Relaxed structures: Mg3N2

In Mg3N2, one Mg atom in 24 was replaced by Mo, Cd or Pb. All runs used one cell of 40 atoms, in which the atoms and the lattice relaxed.

Mo substituting for Mg in Mg3N2 (Ia-3), 1 in 24, spin-polarized, relaxed in HSE06:
40
Lattice="-4.9848 4.9372 4.9479 4.9733 -4.9803 4.9796 4.9968 4.9923 -4.991" pbc="T T T"
N 4.709 4.981 -2.507
N 2.553 2.465 -2.429
Mg 6.109 1.508 -1.185
Mg 3.954 3.459 -1.172
Mg 3.45 6.123 -1.187
Mg 1.506 1.178 -1.085
N 7.5 0.317 -0.049
N 2.529 4.614 -0.02
N 5.008 2.468 0.309
N 0.002 7.446 0.277
Mg 8.426 -1.134 1.137
Mg 3.464 1.167 1.083
Mg 1.109 3.435 1.138
Mg 1.508 6.117 1.068
Mg -1.106 1.505 1.16
Mg 1.164 -1.11 1.513
Mg 6.203 1.106 1.496
Mg 3.828 3.834 1.516
Mg -1.161 6.051 1.498
N 0.319 4.944 2.449
N 2.483 7.429 2.44
N 4.602 0 2.483
N -2.474 2.509 2.46
N 2.493 2.466 2.464
Mo 6.176 -0.977 3.306
Mg -1.166 3.851 3.437
Mg 3.816 6.06 3.406
Mg 1.161 1.093 3.454
Mg 3.836 1.521 3.812
Mg 6.096 3.443 3.774
Mg 1.52 3.78 3.834
Mg 3.43 -1.195 3.888
N -0.008 2.461 4.638
N 4.949 -2.506 4.675
N 2.474 0.305 4.974
N -2.497 4.629 4.954
Mg 1.511 -1.176 6.084
Mg 1.087 1.509 6.148
Mg -1.146 3.38 6.111
N 0.301 -0.027 7.448

Mo substituting for Mg in Mg3N2 (Ia-3), 1 in 24, spin-polarized, relaxed in PBEsol:
40
Lattice="-4.9911 4.9492 4.9625 4.9749 -4.9908 4.9881 5.0088 5.0085 -5.0042" pbc="T T T"
N 4.713 5 -2.516
N 2.536 2.494 -2.43
Mg 6.115 1.522 -1.188
Mg 3.976 3.47 -1.181
Mg 3.446 6.142 -1.2
Mg 1.516 1.172 -1.084
N 7.516 0.335 -0.057
N 2.504 4.612 -0.048
N 5.013 2.476 0.318
N 0.001 7.473 0.291
Mg 8.427 -1.121 1.133
Mg 3.471 1.167 1.084
Mg 1.102 3.441 1.15
Mg 1.508 6.137 1.063
Mg -1.096 1.521 1.155
Mg 1.166 -1.107 1.522
Mg 6.222 1.101 1.512
Mg 3.834 3.845 1.525
Mg -1.166 6.07 1.516
N 2.488 7.452 2.443
N 4.636 -0.011 2.506
N -2.476 2.516 2.464
N 2.5 2.472 2.467
N 0.328 4.96 2.456
Mo 6.179 -1.01 3.329
Mg -1.165 3.864 3.44
Mg 3.823 6.081 3.396
Mg 1.162 1.096 3.455
Mg 3.849 1.533 3.826
Mg 6.099 3.448 3.781
Mg 1.532 3.793 3.849
Mg 3.423 -1.191 3.897
N -0.011 2.467 4.634
N 4.965 -2.493 4.66
N 2.476 0.32 4.988
N -2.495 4.634 4.971
Mg 1.516 -1.176 6.095
Mg -1.136 3.377 6.128
Mg 1.069 1.523 6.161
N 0.304 -0.028 7.465

Mo substituting for Mg in Mg3N2 (Ia-3), 1 in 24, spin-polarized, relaxed in r2SCAN:
40
Lattice="-4.9917 4.9444 4.9554 4.9795 -4.9884 4.9873 5.0019 4.9986 -4.9995" pbc="T T T"
N 4.713 4.987 -2.512
N 2.565 2.46 -2.43
Mg 6.115 1.51 -1.186
Mg 3.962 3.463 -1.175
Mg 3.449 6.13 -1.194
Mg 1.509 1.176 -1.086
N 7.509 0.318 -0.052
N 2.526 4.618 -0.024
N 5.012 2.47 0.311
N 0.001 7.455 0.277
Mg 8.433 -1.136 1.14
Mg 3.467 1.168 1.084
Mg 1.108 3.44 1.139
Mg 1.509 6.127 1.071
Mg -1.107 1.507 1.161
Mg 1.167 -1.111 1.515
Mg 6.211 1.103 1.501
Mg 3.832 3.837 1.52
Mg -1.163 6.057 1.498
N 2.483 7.439 2.444
N 4.603 0.007 2.491
N -2.478 2.513 2.462
N 2.494 2.47 2.466
N 0.319 4.951 2.451
Mo 6.183 -0.991 3.302
Mg -1.169 3.856 3.443
Mg 3.82 6.07 3.408
Mg 1.161 1.093 3.461
Mg 3.836 1.527 3.818
Mg 6.102 3.445 3.779
Mg 1.521 3.785 3.837
Mg 3.434 -1.195 3.893
N -0.01 2.463 4.639
N 4.955 -2.512 4.683
N 2.476 0.307 4.982
N -2.5 4.634 4.963
Mg 1.512 -1.177 6.094
Mg -1.14 3.384 6.124
Mg 1.083 1.517 6.162
N 0.301 -0.03 7.461

Mo substituting for Mg in Mg3N2 (Ia-3), 1 in 24, spin-polarized, relaxed in r2SCAN+rVV10:
40
Lattice="-4.9832 4.9364 4.9463 4.9718 -4.9806 4.9793 4.9926 4.9899 -4.9907" pbc="T T T"
N 4.704 4.978 -2.508
N 2.561 2.455 -2.424
Mg 6.103 1.507 -1.184
Mg 3.957 3.457 -1.174
Mg 3.442 6.12 -1.191
Mg 1.506 1.174 -1.082
N 7.497 0.317 -0.051
N 2.522 4.61 -0.023
N 5.004 2.466 0.311
N 0 7.443 0.277
Mg 8.418 -1.136 1.138
Mg 3.461 1.166 1.081
Mg 1.105 3.434 1.139
Mg 1.506 6.117 1.067
Mg -1.103 1.505 1.16
Mg 1.166 -1.108 1.513
Mg 6.201 1.099 1.5
Mg 3.824 3.832 1.518
Mg -1.162 6.045 1.495
N 0.319 4.942 2.447
N 2.478 7.427 2.439
N 4.595 0.007 2.487
N -2.473 2.509 2.457
N 2.489 2.465 2.462
Mo 6.173 -0.991 3.298
Mg -1.167 3.851 3.436
Mg 3.812 6.058 3.401
Mg 1.16 1.09 3.454
Mg 3.831 1.524 3.811
Mg 6.09 3.438 3.772
Mg 1.518 3.777 3.833
Mg 3.427 -1.194 3.888
N -0.01 2.459 4.631
N 4.948 -2.507 4.674
N 2.472 0.307 4.973
N -2.495 4.625 4.954
Mg 1.511 -1.176 6.082
Mg -1.137 3.378 6.114
Mg 1.08 1.515 6.152
N 0.302 -0.03 7.449

Cd substituting for Mg in Mg3N2 (Ia-3), 1 in 24, relaxed in HSE06:
40
Lattice="-4.9932 4.9767 4.9652 5.0003 -4.9891 4.9847 4.9726 4.9685 -4.9776" pbc="T T T"
N 4.665 4.96 -2.486
N 2.469 7.45 -2.486
Mg 6.088 1.497 -1.169
Mg 3.898 3.454 -1.162
Mg 1.503 1.168 -1.107
Mg 3.471 6.147 -1.096
N 7.463 0.273 0.017
N 2.57 4.699 0.074
N 4.988 2.479 0.307
N -0.004 7.444 0.286
Mg 3.439 1.182 1.077
Mg 1.522 6.145 1.116
Mg -1.135 1.494 1.192
Mg 1.106 3.452 1.159
Mg 1.175 -1.108 1.517
Mg 6.133 1.107 1.504
Mg 3.824 3.851 1.538
Mg -1.158 6.045 1.478
N 4.568 0.052 2.438
N 2.499 -2.493 2.502
N 2.477 2.483 2.481
N 0.305 4.96 2.475
N -2.422 7.382 2.465
Cd 6.195 -1.025 3.386
Mg 1.171 1.096 3.456
Mg -1.181 3.873 3.452
Mg 3.797 6.056 3.47
Mg 3.848 1.522 3.795
Mg 6.096 3.437 3.806
Mg 3.466 -1.188 3.878
Mg 1.503 3.793 3.861
N 4.957 -2.55 4.72
N 0.004 2.488 4.675
N 2.492 0.29 4.969
N -2.51 4.663 4.959
Mg 1.529 -1.179 6.088
Mg 1.123 1.498 6.145
Mg -1.133 3.459 6.131
Mg 3.475 3.766 6.076
N 0.318 -0.009 7.472

Cd substituting for Mg in Mg3N2 (Ia-3), 1 in 24, relaxed in PBEsol:
40
Lattice="-5.0037 4.9874 4.9781 5.0078 -4.9993 4.9941 4.9854 4.981 -4.99" pbc="T T T"
N 4.67 4.973 -2.492
N 2.477 7.47 -2.492
Mg 6.097 1.508 -1.172
Mg 3.906 3.459 -1.164
Mg 1.511 1.174 -1.106
Mg 3.471 6.161 -1.099
N 7.48 0.283 0.014
N 2.574 4.703 0.072
N 4.998 2.485 0.314
N -0.004 7.463 0.295
Mg 3.444 1.185 1.074
Mg 1.53 6.161 1.114
Mg -1.132 1.503 1.195
Mg 1.106 3.458 1.155
Mg 1.176 -1.106 1.526
Mg 6.149 1.102 1.516
Mg 3.833 3.862 1.546
Mg -1.16 6.055 1.486
N 4.573 0.051 2.446
N 2.503 -2.498 2.507
N 2.482 2.488 2.485
N 0.313 4.972 2.48
N -2.427 7.399 2.473
Cd 6.205 -1.027 3.385
Mg 1.172 1.095 3.459
Mg -1.183 3.886 3.456
Mg 3.804 6.066 3.47
Mg 3.86 1.532 3.804
Mg 6.104 3.444 3.814
Mg 3.473 -1.189 3.891
Mg 1.512 3.802 3.871
N 4.966 -2.556 4.722
N 0.003 2.494 4.679
N 2.496 0.298 4.98
N -2.515 4.669 4.972
Mg 1.535 -1.182 6.096
Mg -1.13 3.46 6.147
Mg 3.474 3.779 6.088
Mg 1.118 1.508 6.159
N 0.322 -0.008 7.488

Cd substituting for Mg in Mg3N2 (Ia-3), 1 in 24, relaxed in r2SCAN:
40
Lattice="-5.0002 4.9835 4.9714 5.0074 -4.9955 4.9906 4.9791 4.9744 -4.9834" pbc="T T T"
N 4.67 4.965 -2.489
N 2.472 7.459 -2.488
Mg 6.095 1.499 -1.169
Mg 3.902 3.458 -1.162
Mg 1.505 1.171 -1.108
Mg 3.475 6.154 -1.097
N 7.473 0.273 0.017
N 2.576 4.705 0.078
N 4.995 2.481 0.309
N -0.005 7.453 0.288
Mg 3.443 1.184 1.077
Mg 1.524 6.154 1.118
Mg -1.137 1.495 1.194
Mg 1.108 3.457 1.157
Mg 1.177 -1.109 1.52
Mg 6.142 1.105 1.509
Mg 3.83 3.855 1.542
Mg -1.159 6.051 1.479
N 4.568 0.055 2.44
N 2.502 -2.496 2.506
N 2.479 2.486 2.484
N 0.306 4.966 2.477
N -2.422 7.387 2.468
Cd 6.206 -1.022 3.383
Mg 1.172 1.097 3.46
Mg -1.183 3.879 3.456
Mg 3.801 6.063 3.474
Mg 3.852 1.525 3.8
Mg 6.104 3.442 3.811
Mg 3.474 -1.189 3.884
Mg 1.505 3.797 3.865
N 4.963 -2.555 4.726
N 0.004 2.491 4.68
N 2.495 0.291 4.975
N -2.514 4.669 4.965
Mg 1.531 -1.181 6.095
Mg -1.134 3.463 6.139
Mg 3.479 3.771 6.084
Mg 1.124 1.5 6.153
N 0.32 -0.009 7.482

Cd substituting for Mg in Mg3N2 (Ia-3), 1 in 24, relaxed in r2SCAN+rVV10:
40
Lattice="-4.9916 4.975 4.9627 4.9991 -4.9871 4.9823 4.9702 4.9657 -4.9748" pbc="T T T"
N 4.661 4.957 -2.484
N 2.467 7.446 -2.484
Mg 6.083 1.497 -1.168
Mg 3.896 3.452 -1.16
Mg 1.502 1.17 -1.104
Mg 3.468 6.144 -1.094
N 7.461 0.273 0.018
N 2.572 4.696 0.078
N 4.986 2.477 0.309
N -0.005 7.44 0.288
Mg 3.437 1.183 1.073
Mg 1.522 6.144 1.114
Mg -1.133 1.493 1.192
Mg 1.105 3.451 1.155
Mg 1.176 -1.106 1.518
Mg 6.132 1.102 1.507
Mg 3.823 3.849 1.54
Mg -1.158 6.039 1.476
N 4.559 0.054 2.436
N 2.498 -2.492 2.502
N 2.475 2.482 2.48
N 0.306 4.958 2.473
N -2.418 7.374 2.464
Cd 6.196 -1.019 3.376
Mg -1.182 3.873 3.45
Mg 1.171 1.093 3.454
Mg 3.793 6.051 3.467
Mg 3.847 1.523 3.793
Mg 6.092 3.436 3.804
Mg 3.469 -1.188 3.879
Mg 1.502 3.79 3.86
N 4.955 -2.55 4.717
N 0.004 2.487 4.672
N 2.491 0.291 4.967
N -2.51 4.661 4.957
Mg 1.529 -1.18 6.083
Mg 1.12 1.498 6.144
Mg -1.131 3.456 6.13
Mg 3.473 3.763 6.073
N 0.32 -0.008 7.469

Pb substituting for Mg in Mg3N2 (Ia-3), 1 in 24, relaxed in HSE06:
40
Lattice="-5.0406 5.0458 4.9648 5.1157 -5.0486 5.0426 4.9316 4.9396 -4.9675" pbc="T T T"
N 4.644 4.944 -2.482
N 7.466 2.415 -2.429
Mg 6.113 1.432 -1.12
Mg 3.97 3.417 -1.119
Mg 3.446 6.139 -1.072
N 7.536 0.218 0.06
N 2.625 4.708 0.213
N -0.064 7.443 0.29
N 5.019 2.44 0.358
Mg 3.393 1.17 1.099
Mg -1.164 1.526 1.17
Mg 1.129 3.473 1.22
Mg 1.508 6.158 1.178
Mg 1.204 -1.124 1.523
Mg -1.187 6.029 1.462
Mg 6.13 1.057 1.559
Mg 3.851 3.821 1.624
N 4.411 0.051 2.453
N -2.514 2.523 2.48
N 2.46 2.499 2.532
N 0.29 4.968 2.503
N -2.413 7.323 2.496
Pb 6.372 -0.989 3.384
Mg 1.188 1.095 3.484
Mg -1.204 3.909 3.467
Mg 3.794 6.066 3.483
Mg 3.833 1.518 3.834
Mg -3.52 6.149 3.835
Mg 3.45 -1.177 3.87
Mg 6.147 3.373 3.876
Mg 1.5 3.805 3.909
N 5.108 -2.513 4.707
N 0.01 2.502 4.73
N 2.507 0.275 5.015
N -2.556 4.691 4.95
Mg -1.171 3.507 6.147
Mg 3.524 3.74 6.143
Mg 1.597 -1.197 6.152
Mg 1.167 1.469 6.188
N 0.378 -0.022 7.548

Pb substituting for Mg in Mg3N2 (Ia-3), 1 in 24, relaxed in PBEsol:
40
Lattice="-5.0505 5.0563 4.9795 5.1225 -5.0596 5.0548 4.9448 4.9539 -4.9828" pbc="T T T"
N 4.647 4.958 -2.49
N 7.485 2.425 -2.437
Mg 6.12 1.444 -1.128
Mg 3.974 3.427 -1.124
Mg 3.451 6.159 -1.073
N 7.547 0.224 0.062
N 2.636 4.722 0.214
N -0.061 7.462 0.297
N 5.027 2.449 0.361
Mg 3.395 1.176 1.095
Mg -1.163 1.53 1.177
Mg 1.126 3.476 1.218
Mg 1.518 6.176 1.176
Mg 1.206 -1.122 1.535
Mg -1.186 6.037 1.466
Mg 6.141 1.064 1.56
Mg 3.862 3.834 1.632
N 4.422 0.054 2.457
N -2.522 2.525 2.489
N 2.467 2.504 2.536
N 0.298 4.98 2.507
N -2.414 7.34 2.499
Pb 6.376 -0.989 3.393
Mg 1.19 1.092 3.487
Mg -1.206 3.923 3.472
Mg 3.8 6.075 3.488
Mg 3.847 1.528 3.844
Mg 3.458 -1.183 3.887
Mg 6.156 3.38 3.885
Mg 1.509 3.815 3.92
Mg -3.524 6.166 3.851
N 5.105 -2.532 4.725
N 0.011 2.509 4.734
N 2.514 0.282 5.026
N -2.559 4.697 4.965
Mg 1.604 -1.197 6.165
Mg 1.164 1.481 6.204
Mg -1.166 3.509 6.163
Mg 3.526 3.749 6.152
N 0.383 -0.021 7.568

Pb substituting for Mg in Mg3N2 (Ia-3), 1 in 24, relaxed in r2SCAN:
40
Lattice="-5.0472 5.0517 4.9727 5.1205 -5.0544 5.0488 4.9404 4.9477 -4.9755" pbc="T T T"
N 4.65 4.951 -2.485
N 7.478 2.421 -2.433
Mg 6.121 1.437 -1.124
Mg 3.971 3.424 -1.121
Mg 3.454 6.15 -1.072
N 7.544 0.219 0.061
N 2.636 4.721 0.219
N -0.062 7.454 0.29
N 5.025 2.445 0.358
Mg 3.397 1.174 1.098
Mg -1.165 1.525 1.175
Mg 1.131 3.479 1.218
Mg 1.512 6.169 1.181
Mg 1.205 -1.125 1.526
Mg -1.186 6.035 1.461
Mg 6.138 1.061 1.559
Mg 3.858 3.827 1.627
N 4.414 0.055 2.453
N -2.518 2.525 2.485
N 2.464 2.502 2.534
N 0.292 4.975 2.505
N -2.411 7.328 2.495
Pb 6.379 -0.985 3.386
Mg 1.189 1.096 3.488
Mg -1.205 3.915 3.472
Mg 3.8 6.073 3.49
Mg 3.838 1.521 3.838
Mg -3.525 6.16 3.841
Mg 3.459 -1.18 3.876
Mg 6.155 3.381 3.88
Mg 1.502 3.81 3.913
N 5.106 -2.526 4.722
N 0.01 2.506 4.735
N 2.511 0.276 5.02
N -2.56 4.697 4.958
Mg 3.53 3.744 6.149
Mg 1.598 -1.198 6.159
Mg 1.169 1.472 6.196
Mg -1.172 3.511 6.156
N 0.379 -0.021 7.557

Pb substituting for Mg in Mg3N2 (Ia-3), 1 in 24, relaxed in r2SCAN+rVV10:
40
Lattice="-5.038 5.0425 4.9636 5.1114 -5.0458 5.0402 4.9313 4.9391 -4.9669" pbc="T T T"
N 4.64 4.943 -2.481
N 7.464 2.416 -2.429
Mg 6.108 1.435 -1.123
Mg 3.964 3.417 -1.119
Mg 3.446 6.14 -1.07
N 7.53 0.219 0.06
N 2.63 4.712 0.218
N -0.062 7.44 0.29
N 5.016 2.44 0.358
Mg 3.391 1.172 1.094
Mg -1.16 1.524 1.172
Mg 1.127 3.473 1.215
Mg 1.509 6.159 1.176
Mg 1.204 -1.122 1.525
Mg -1.185 6.021 1.458
Mg 6.128 1.057 1.556
Mg 3.851 3.82 1.625
N 4.406 0.054 2.45
N -2.514 2.521 2.48
N 2.459 2.497 2.529
N 0.292 4.966 2.5
N -2.407 7.314 2.492
Pb 6.37 -0.98 3.377
Mg 1.187 1.092 3.482
Mg -1.204 3.91 3.466
Mg 3.791 6.061 3.481
Mg 3.832 1.519 3.831
Mg -3.519 6.151 3.837
Mg 3.455 -1.18 3.873
Mg 6.143 3.374 3.873
Mg 1.5 3.802 3.906
N 5.097 -2.52 4.712
N 0.01 2.501 4.727
N -2.555 4.689 4.949
N 2.507 0.276 5.012
Mg 1.595 -1.197 6.148
Mg -1.168 3.504 6.146
Mg 3.522 3.737 6.137
Mg 1.165 1.47 6.187
N 0.378 -0.021 7.545
